Relaxed structures: KLaTi2O6

The K and La atoms of KLaTi2O6 were arranged in different patterns on the sites that they share. All patterns used one cell of 20 atoms with 4 of these sites, and the atoms and the lattice relaxed.

KLaTi2O6 (P4/mmm), P4/mmm order with 33% unlike pairs, relaxed in LDA (Quantum ESPRESSO):
{"group": "P4/mmm", "cell": {"a": 3.849, "c": 7.743}, "sites": [["K", "1a", 0, 0, 0], ["La", "1b", 0, 0, 0.5], ["O", "1c", 0.5, 0.5, 0], ["O", "1d", 0.5, 0.5, 0.5], ["O", "4i", 0, 0.5, 0.2705], ["Ti", "2h", 0.5, 0.5, 0.2432]]}

KLaTi2O6 (Fm-3m), relaxed in LDA (Quantum ESPRESSO):
{"group": "Fm-3m", "cell": {"a": 7.702}, "sites": [["K", "4a", 0, 0, 0], ["La", "4b", 0, 0, 0.5], ["O", "24d", 0, 0.25, 0.25], ["Ti", "8c", 0.25, 0.25, 0.25]]}

KLaTi2O6 (P4/mmm), P4/mmm order with 67% unlike pairs, relaxed in LDA (Quantum ESPRESSO):
{"group": "P4/mmm", "cell": {"a": 5.467, "c": 3.843}, "sites": [["K", "1a", 0, 0, 0], ["La", "1c", 0.5, 0.5, 0], ["O", "2f", 0, 0.5, 0], ["O", "4k", 0.2635, 0.2635, 0.5], ["Ti", "2e", 0, 0.5, 0.5]]}
